Relaxed structures: Co4AgAl5

Films of Co4AgAl5 with (110) faces were cut to different thicknesses. Each has the bulk's composition, and bare surfaces. Indices refer to the conventional cell of the ordered crystal (P4/mmm). The in-plane lattice was held at the bulk's, and all atoms relaxed.

Co4AgAl5 (P4/mmm), relaxed in r2SCAN+rVV10:
{"group": "P4/mmm", "cell": {"a": 2.809, "c": 15.408}, "sites": [["Ag", "1a", 0, 0, 0], ["Al", "1d", 0.5, 0.5, 0.5], ["Al", "2h", 0.5, 0.5, 0.1312], ["Al", "2h", 0.5, 0.5, 0.3158], ["Co", "2g", 0, 0, 0.2222], ["Co", "2g", 0, 0, 0.4082]]}

The (110) surface of Co4AgAl5 (P4/mmm), 4.0 Å film, relaxed in r2SCAN:
20
Lattice="15.4678 0 0 0 3.9791 0 0 0 14.9906" pbc="T T F"
Al 4.932 0 6.44
Al 7.734 0 6.44
Al 10.536 0 6.44
Ag 0 1.99 6.447
Al 2.066 0 6.529
Al 13.402 0 6.529
Co 3.519 1.99 6.555
Co 6.337 1.99 6.551
Co 9.131 1.99 6.551
Co 11.948 1.99 6.555
Co 3.519 0 8.436
Co 6.337 0 8.44
Co 9.131 0 8.44
Co 11.948 0 8.436
Ag 0 0 8.544
Al 2.066 1.99 8.462
Al 13.402 1.99 8.462
Al 4.932 1.99 8.55
Al 7.734 1.99 8.551
Al 10.536 1.99 8.55

The (110) surface of Co4AgAl5 (P4/mmm), 4.0 Å film, relaxed in PBEsol:
20
Lattice="15.3746 0 0 0 3.9815 0 0 0 14.9906" pbc="T T F"
Al 4.911 0 6.383
Al 7.687 0 6.37
Al 10.464 0 6.383
Al 2.055 0 6.509
Al 13.32 0 6.509
Ag 0 1.991 6.472
Co 3.515 1.991 6.584
Co 6.306 1.991 6.59
Co 9.069 1.991 6.59
Co 11.859 1.991 6.584
Co 3.515 0 8.407
Co 6.306 0 8.401
Co 9.069 0 8.401
Co 11.859 0 8.407
Ag 0 0 8.519
Al 2.055 1.991 8.481
Al 13.32 1.991 8.481
Al 4.911 1.991 8.608
Al 7.687 1.991 8.62
Al 10.464 1.991 8.608

The (110) surface of Co4AgAl5 (P4/mmm), 4.0 Å film, relaxed in r2SCAN+rVV10:
20
Lattice="15.4175 0 0 0 3.9711 0 0 0 14.9906" pbc="T T F"
Al 4.914 0 6.43
Al 7.709 0 6.429
Al 10.504 0 6.43
Al 2.053 0 6.523
Al 13.365 0 6.523
Ag 0 1.986 6.45
Co 3.506 1.986 6.56
Co 6.315 1.986 6.56
Co 9.103 1.986 6.56
Co 11.912 1.986 6.56
Co 3.506 0 8.43
Co 6.315 0 8.431
Co 9.103 0 8.431
Co 11.912 0 8.43
Ag 0 0 8.54
Al 2.053 1.986 8.468
Al 13.365 1.986 8.468
Al 4.914 1.986 8.561
Al 7.709 1.986 8.562
Al 10.504 1.986 8.561

The (110) surface of Co4AgAl5 (P4/mmm), 6.0 Å film, relaxed in r2SCAN:
30
Lattice="15.4678 0 0 0 3.9791 0 0 0 16.9811" pbc="T T F"
Al 4.927 0 6.409
Al 7.734 0 6.405
Al 10.541 0 6.409
Al 2.1 0 6.473
Al 13.368 0 6.473
Ag 0 1.99 6.459
Co 3.49 1.99 6.584
Co 6.328 1.99 6.573
Co 9.139 1.99 6.573
Co 11.978 1.99 6.584
Ag 0 0 8.491
Co 3.486 0 8.491
Co 6.326 0 8.491
Co 9.141 0 8.491
Co 11.981 0 8.491
Al 2.072 1.99 8.491
Al 4.916 1.99 8.491
Al 7.734 1.99 8.491
Al 10.552 1.99 8.491
Al 13.396 1.99 8.491
Co 3.49 1.99 10.397
Co 6.328 1.99 10.408
Co 9.139 1.99 10.408
Co 11.978 1.99 10.397
Al 2.1 0 10.508
Al 13.368 0 10.508
Ag 0 1.99 10.523
Al 4.927 0 10.573
Al 7.734 0 10.577
Al 10.541 0 10.573

The (110) surface of Co4AgAl5 (P4/mmm), 6.0 Å film, relaxed in PBEsol:
30
Lattice="15.3746 0 0 0 3.9815 0 0 0 16.9811" pbc="T T F"
Al 4.879 0 6.404
Al 7.687 0 6.397
Al 10.496 0 6.404
Al 2.054 0 6.457
Al 13.32 0 6.457
Ag 0 1.991 6.465
Co 3.441 1.991 6.589
Co 6.281 1.991 6.575
Co 9.094 1.991 6.575
Co 11.934 1.991 6.589
Ag 0 0 8.491
Co 3.43 0 8.491
Co 6.281 0 8.491
Co 9.094 0 8.491
Co 11.945 0 8.491
Al 2.019 1.991 8.491
Al 4.868 1.991 8.491
Al 7.687 1.991 8.491
Al 10.507 1.991 8.491
Al 13.356 1.991 8.491
Co 3.441 1.991 10.392
Co 6.281 1.991 10.407
Co 9.094 1.991 10.407
Co 11.934 1.991 10.392
Al 2.054 0 10.524
Al 13.32 0 10.524
Ag 0 1.991 10.516
Al 4.879 0 10.577
Al 7.687 0 10.584
Al 10.496 0 10.577

The (110) surface of Co4AgAl5 (P4/mmm), 6.0 Å film, relaxed in r2SCAN+rVV10:
30
Lattice="15.4175 0 0 0 3.9711 0 0 0 16.9811" pbc="T T F"
Al 4.904 0 6.408
Al 7.709 0 6.404
Al 10.513 0 6.408
Al 2.081 0 6.468
Al 13.337 0 6.468
Ag 0 1.986 6.462
Co 3.47 1.986 6.586
Co 6.304 1.986 6.577
Co 9.113 1.986 6.577
Co 11.948 1.986 6.586
Ag 0 0 8.491
Co 3.465 0 8.491
Co 6.303 0 8.491
Co 9.115 0 8.491
Co 11.953 0 8.491
Al 2.05 1.986 8.491
Al 4.893 1.986 8.491
Al 7.709 1.986 8.491
Al 10.525 1.986 8.491
Al 13.367 1.986 8.491
Co 3.47 1.986 10.395
Co 6.304 1.986 10.404
Co 9.113 1.986 10.404
Co 11.948 1.986 10.395
Al 2.081 0 10.513
Al 13.337 0 10.513
Ag 0 1.986 10.519
Al 4.904 0 10.573
Al 7.709 0 10.578
Al 10.513 0 10.573

The (110) surface of Co4AgAl5 (P4/mmm), 8.0 Å film, relaxed in r2SCAN:
40
Lattice="15.4678 0 0 0 3.9791 0 0 0 18.9717" pbc="T T F"
Al 2.11 0 6.441
Al 4.911 0 6.397
Al 7.734 0 6.395
Al 10.556 0 6.397
Al 13.358 0 6.441
Ag 0 1.99 6.454
Co 3.489 1.99 6.59
Co 6.323 1.99 6.579
Co 9.145 1.99 6.579
Co 11.979 1.99 6.59
Ag 0 0 8.486
Co 3.461 0 8.515
Co 6.322 0 8.499
Co 9.145 0 8.499
Co 12.006 0 8.515
Al 2.061 1.99 8.468
Al 4.906 1.99 8.493
Al 7.734 1.99 8.49
Al 10.561 1.99 8.493
Al 13.407 1.99 8.468
Al 2.061 0 10.504
Al 4.906 0 10.479
Al 7.734 0 10.481
Al 10.561 0 10.479
Al 13.407 0 10.504
Ag 0 1.99 10.485
Co 3.461 1.99 10.456
Co 6.322 1.99 10.473
Co 9.145 1.99 10.473
Co 12.006 1.99 10.456
Co 3.489 0 12.382
Co 6.323 0 12.393
Co 9.145 0 12.393
Co 11.979 0 12.382
Ag 0 0 12.518
Al 2.11 1.99 12.531
Al 13.358 1.99 12.531
Al 4.911 1.99 12.575
Al 7.734 1.99 12.577
Al 10.556 1.99 12.575

The (110) surface of Co4AgAl5 (P4/mmm), 8.0 Å film, relaxed in PBEsol:
40
Lattice="15.3746 0 0 0 3.9815 0 0 0 18.9717" pbc="T T F"
Al 2.065 0 6.434
Al 4.871 0 6.384
Al 7.687 0 6.382
Al 10.503 0 6.384
Al 13.309 0 6.434
Ag 0 1.991 6.468
Co 3.451 1.991 6.593
Co 6.279 1.991 6.581
Co 9.096 1.991 6.581
Co 11.923 1.991 6.593
Ag 0 0 8.492
Co 3.419 0 8.513
Co 6.278 0 8.493
Co 9.096 0 8.493
Co 11.956 0 8.513
Al 2.024 1.991 8.469
Al 4.866 1.991 8.498
Al 7.687 1.991 8.496
Al 10.509 1.991 8.498
Al 13.351 1.991 8.469
Al 2.024 0 10.503
Al 4.866 0 10.473
Al 7.687 0 10.476
Al 10.509 0 10.473
Al 13.351 0 10.503
Ag 0 1.991 10.48
Co 3.419 1.991 10.458
Co 6.278 1.991 10.478
Co 9.096 1.991 10.478
Co 11.956 1.991 10.458
Co 3.451 0 12.378
Co 6.279 0 12.391
Co 9.096 0 12.391
Co 11.923 0 12.378
Ag 0 0 12.504
Al 2.065 1.991 12.538
Al 13.309 1.991 12.538
Al 4.871 1.991 12.588
Al 7.687 1.991 12.59
Al 10.503 1.991 12.588

The (110) surface of Co4AgAl5 (P4/mmm), 8.0 Å film, relaxed in r2SCAN+rVV10:
40
Lattice="15.4175 0 0 0 3.9711 0 0 0 18.9717" pbc="T T F"
Al 2.09 0 6.44
Al 4.891 0 6.397
Al 7.709 0 6.395
Al 10.527 0 6.397
Al 13.327 0 6.44
Ag 0 1.986 6.461
Co 3.47 1.986 6.594
Co 6.3 1.986 6.584
Co 9.118 1.986 6.584
Co 11.947 1.986 6.594
Ag 0 0 8.491
Co 3.444 0 8.516
Co 6.3 0 8.5
Co 9.118 0 8.5
Co 11.974 0 8.516
Al 2.044 1.986 8.47
Al 4.886 1.986 8.495
Al 7.709 1.986 8.493
Al 10.532 1.986 8.495
Al 13.374 1.986 8.47
Al 2.044 0 10.502
Al 4.886 0 10.477
Al 7.709 0 10.479
Al 10.532 0 10.477
Al 13.374 0 10.502
Ag 0 1.986 10.481
Co 3.444 1.986 10.456
Co 6.3 1.986 10.472
Co 9.118 1.986 10.472
Co 11.974 1.986 10.456
Co 3.47 0 12.378
Co 6.3 0 12.387
Co 9.118 0 12.387
Co 11.947 0 12.378
Ag 0 0 12.511
Al 2.09 1.986 12.532
Al 13.327 1.986 12.532
Al 4.891 1.986 12.575
Al 7.709 1.986 12.577
Al 10.527 1.986 12.575
